Relaxed structures: Zr4SnC2As

In Zr4SnC2As, every Sn atom was replaced by Al, Ge or Sb. Each began in the structure of Zr4SnC2As, and the atoms and the lattice relaxed within its symmetry.

Zr4SnC2As (P-6m2), relaxed in AM05 (VASP):
{"group": "P-6m2", "cell": {"a": 3.379, "c": 13.583}, "sites": [["As", "1b", 0, 0, 0.5], ["C", "2h", "1/3", "2/3", 0.2662], ["Sn", "1e", "2/3", "1/3", 0], ["Zr", "2g", 0, 0, 0.1762], ["Zr", "2i", "2/3", "1/3", 0.359]]}

Zr4SnC2As (P-6m2), relaxed in SG4 (VASP):
{"group": "P-6m2", "cell": {"a": 3.378, "c": 13.598}, "sites": [["As", "1b", 0, 0, 0.5], ["C", "2h", "1/3", "2/3", 0.2661], ["Sn", "1e", "2/3", "1/3", 0], ["Zr", "2g", 0, 0, 0.1761], ["Zr", "2i", "2/3", "1/3", 0.3588]]}

Zr4SnC2As (P-6m2), relaxed in r2SCAN+SOC (our DFT code):
{"group": "P-6m2", "cell": {"a": 3.431, "c": 13.581}, "sites": [["As", "1b", 0, 0, 0.5], ["C", "2h", "1/3", "2/3", 0.2669], ["Sn", "1e", "2/3", "1/3", 0], ["Zr", "2g", 0, 0, 0.1765], ["Zr", "2i", "2/3", "1/3", 0.3602]]}

Zr4SnC2As (P-6m2), relaxed in HSE03 (our DFT code):
{"group": "P-6m2", "cell": {"a": 3.409, "c": 13.593}, "sites": [["As", "1b", 0, 0, 0.5], ["C", "2h", "1/3", "2/3", 0.2668], ["Sn", "1e", "2/3", "1/3", 0], ["Zr", "2g", 0, 0, 0.1768], ["Zr", "2i", "2/3", "1/3", 0.3595]]}

Zr4SnC2As (P-6m2), relaxed in HSE06 (our DFT code):
{"group": "P-6m2", "cell": {"a": 3.407, "c": 13.58}, "sites": [["As", "1b", 0, 0, 0.5], ["C", "2h", "1/3", "2/3", 0.2669], ["Sn", "1e", "2/3", "1/3", 0], ["Zr", "2g", 0, 0, 0.1768], ["Zr", "2i", "2/3", "1/3", 0.3595]]}

Zr4SnC2As (P-6m2), relaxed in LDA (CP2K):
{"group": "P-6m2", "cell": {"a": 3.361, "c": 13.451}, "sites": [["As", "1b", 0, 0, 0.5], ["C", "2h", "1/3", "2/3", 0.2657], ["Sn", "1e", "2/3", "1/3", 0], ["Zr", "2g", 0, 0, 0.1755], ["Zr", "2i", "2/3", "1/3", 0.3588]]}

Zr4AlC2As (P-6m2), relaxed in PBEsol (our DFT code):
{"group": "P-6m2", "cell": {"a": 3.35, "c": 13.596}, "sites": [["Al", "1e", "2/3", "1/3", 0], ["As", "1b", 0, 0, 0.5], ["C", "2h", "1/3", "2/3", 0.2629], ["Zr", "2g", 0, 0, 0.1719], ["Zr", "2i", "2/3", "1/3", 0.356]]}

Zr4AlC2As (P-6m2), relaxed in SG4 (VASP):
{"group": "P-6m2", "cell": {"a": 3.344, "c": 13.625}, "sites": [["Al", "1e", "2/3", "1/3", 0], ["As", "1b", 0, 0, 0.5], ["C", "2h", "1/3", "2/3", 0.2628], ["Zr", "2g", 0, 0, 0.1719], ["Zr", "2i", "2/3", "1/3", 0.3557]]}

Zr4AlC2As (P-6m2), relaxed in r2SCAN+SOC (our DFT code):
{"group": "P-6m2", "cell": {"a": 3.398, "c": 13.568}, "sites": [["Al", "1e", "2/3", "1/3", 0], ["As", "1b", 0, 0, 0.5], ["C", "2h", "1/3", "2/3", 0.2641], ["Zr", "2g", 0, 0, 0.1718], ["Zr", "2i", "2/3", "1/3", 0.3577]]}

Zr4AlC2As (P-6m2), relaxed in HSE03 (our DFT code):
{"group": "P-6m2", "cell": {"a": 3.382, "c": 13.543}, "sites": [["Al", "1e", "2/3", "1/3", 0], ["As", "1b", 0, 0, 0.5], ["C", "2h", "1/3", "2/3", 0.2638], ["Zr", "2g", 0, 0, 0.1722], ["Zr", "2i", "2/3", "1/3", 0.3576]]}

Zr4AlC2As (P-6m2), relaxed in HSE06 (our DFT code):
{"group": "P-6m2", "cell": {"a": 3.383, "c": 13.523}, "sites": [["Al", "1e", "2/3", "1/3", 0], ["As", "1b", 0, 0, 0.5], ["C", "2h", "1/3", "2/3", 0.264], ["Zr", "2g", 0, 0, 0.1722], ["Zr", "2i", "2/3", "1/3", 0.3579]]}

Zr4GeC2As (P-6m2), relaxed in SG4 (VASP):
{"group": "P-6m2", "cell": {"a": 3.359, "c": 13.143}, "sites": [["As", "1b", 0, 0, 0.5], ["C", "2h", "1/3", "2/3", 0.2567], ["Ge", "1e", "2/3", "1/3", 0], ["Zr", "2g", 0, 0, 0.162], ["Zr", "2i", "2/3", "1/3", 0.353]]}

Zr4GeC2As (P-6m2), relaxed in r2SCAN+SOC (our DFT code):
{"group": "P-6m2", "cell": {"a": 3.42, "c": 13.067}, "sites": [["As", "1b", 0, 0, 0.5], ["C", "2h", "1/3", "2/3", 0.2571], ["Ge", "1e", "2/3", "1/3", 0], ["Zr", "2g", 0, 0, 0.1615], ["Zr", "2i", "2/3", "1/3", 0.3546]]}

Zr4GeC2As (P-6m2), relaxed in HSE03 (our DFT code):
{"group": "P-6m2", "cell": {"a": 3.391, "c": 13.129}, "sites": [["As", "1b", 0, 0, 0.5], ["C", "2h", "1/3", "2/3", 0.2576], ["Ge", "1e", "2/3", "1/3", 0], ["Zr", "2g", 0, 0, 0.1629], ["Zr", "2i", "2/3", "1/3", 0.3542]]}

Zr4GeC2As (P-6m2), relaxed in HSE06 (our DFT code):
{"group": "P-6m2", "cell": {"a": 3.39, "c": 13.119}, "sites": [["As", "1b", 0, 0, 0.5], ["C", "2h", "1/3", "2/3", 0.2577], ["Ge", "1e", "2/3", "1/3", 0], ["Zr", "2g", 0, 0, 0.1629], ["Zr", "2i", "2/3", "1/3", 0.3543]]}

Zr4SbC2As (P-6m2), relaxed in AM05 (VASP):
{"group": "P-6m2", "cell": {"a": 3.401, "c": 13.327}, "sites": [["As", "1b", 0, 0, 0.5], ["C", "2h", "1/3", "2/3", 0.2628], ["Sb", "1e", "2/3", "1/3", 0], ["Zr", "2g", 0, 0, 0.1711], ["Zr", "2i", "2/3", "1/3", 0.3566]]}

Zr4SbC2As (P-6m2), relaxed in SG4 (VASP):
{"group": "P-6m2", "cell": {"a": 3.401, "c": 13.335}, "sites": [["As", "1b", 0, 0, 0.5], ["C", "2h", "1/3", "2/3", 0.2627], ["Sb", "1e", "2/3", "1/3", 0], ["Zr", "2g", 0, 0, 0.171], ["Zr", "2i", "2/3", "1/3", 0.3566]]}

Zr4SbC2As (P-6m2), relaxed in r2SCAN+SOC (our DFT code):
{"group": "P-6m2", "cell": {"a": 3.463, "c": 13.282}, "sites": [["As", "1b", 0, 0, 0.5], ["C", "2h", "1/3", "2/3", 0.263], ["Sb", "1e", "2/3", "1/3", 0], ["Zr", "2g", 0, 0, 0.1712], ["Zr", "2i", "2/3", "1/3", 0.3579]]}

Zr4SbC2As (P-6m2), relaxed in HSE03 (our DFT code):
{"group": "P-6m2", "cell": {"a": 3.438, "c": 13.296}, "sites": [["As", "1b", 0, 0, 0.5], ["C", "2h", "1/3", "2/3", 0.263], ["Sb", "1e", "2/3", "1/3", 0], ["Zr", "2g", 0, 0, 0.1715], ["Zr", "2i", "2/3", "1/3", 0.3575]]}

Zr4SbC2As (P-6m2), relaxed in HSE06 (our DFT code):
{"group": "P-6m2", "cell": {"a": 3.44, "c": 13.259}, "sites": [["As", "1b", 0, 0, 0.5], ["C", "2h", "1/3", "2/3", 0.2631], ["Sb", "1e", "2/3", "1/3", 0], ["Zr", "2g", 0, 0, 0.1714], ["Zr", "2i", "2/3", "1/3", 0.358]]}

Zr4SbC2As (P-6m2), relaxed in LDA (CP2K):
{"group": "P-6m2", "cell": {"a": 3.387, "c": 13.205}, "sites": [["As", "1b", 0, 0, 0.5], ["C", "2h", "1/3", "2/3", 0.2627], ["Sb", "1e", "2/3", "1/3", 0], ["Zr", "2g", 0, 0, 0.1711], ["Zr", "2i", "2/3", "1/3", 0.3567]]}

Zr4AlC2As (P-6m2), held on the lattice of Zr4SnC2As, relaxed in r2SCAN (our DFT code):
{"group": "P-6m2", "cell": {"a": 3.431, "c": 13.586}, "sites": [["Al", "1e", "2/3", "1/3", 0], ["As", "1b", 0, 0, 0.5], ["C", "2h", "1/3", "2/3", 0.2648], ["Zr", "2g", 0, 0, 0.1729], ["Zr", "2i", "2/3", "1/3", 0.3585]]}

Zr4AlC2As (P-6m2), held on the lattice of Zr4SnC2As, relaxed in PBEsol (our DFT code):
{"group": "P-6m2", "cell": {"a": 3.384, "c": 13.57}, "sites": [["Al", "1e", "2/3", "1/3", 0], ["As", "1b", 0, 0, 0.5], ["C", "2h", "1/3", "2/3", 0.2635], ["Zr", "2g", 0, 0, 0.1728], ["Zr", "2i", "2/3", "1/3", 0.3567]]}

Zr4AlC2As (P-6m2), held on the lattice of Zr4SnC2As, relaxed in SG4 (VASP):
{"group": "P-6m2", "cell": {"a": 3.378, "c": 13.598}, "sites": [["Al", "1e", "2/3", "1/3", 0], ["As", "1b", 0, 0, 0.5], ["C", "2h", "1/3", "2/3", 0.2635], ["Zr", "2g", 0, 0, 0.1728], ["Zr", "2i", "2/3", "1/3", 0.3564]]}

Zr4AlC2As (P-6m2), held on the lattice of Zr4SnC2As, relaxed in r2SCAN+SOC (our DFT code):
{"group": "P-6m2", "cell": {"a": 3.431, "c": 13.58}, "sites": [["Al", "1e", "2/3", "1/3", 0], ["As", "1b", 0, 0, 0.5], ["C", "2h", "1/3", "2/3", 0.2648], ["Zr", "2g", 0, 0, 0.1728], ["Zr", "2i", "2/3", "1/3", 0.3584]]}

Zr4AlC2As (P-6m2), held on the lattice of Zr4SnC2As, relaxed in HSE03 (our DFT code):
{"group": "P-6m2", "cell": {"a": 3.409, "c": 13.591}, "sites": [["Al", "1e", "2/3", "1/3", 0], ["As", "1b", 0, 0, 0.5], ["C", "2h", "1/3", "2/3", 0.2645], ["Zr", "2g", 0, 0, 0.1734], ["Zr", "2i", "2/3", "1/3", 0.3581]]}

Zr4AlC2As (P-6m2), held on the lattice of Zr4SnC2As, relaxed in HSE06 (our DFT code):
{"group": "P-6m2", "cell": {"a": 3.408, "c": 13.578}, "sites": [["Al", "1e", "2/3", "1/3", 0], ["As", "1b", 0, 0, 0.5], ["C", "2h", "1/3", "2/3", 0.2646], ["Zr", "2g", 0, 0, 0.1734], ["Zr", "2i", "2/3", "1/3", 0.3583]]}
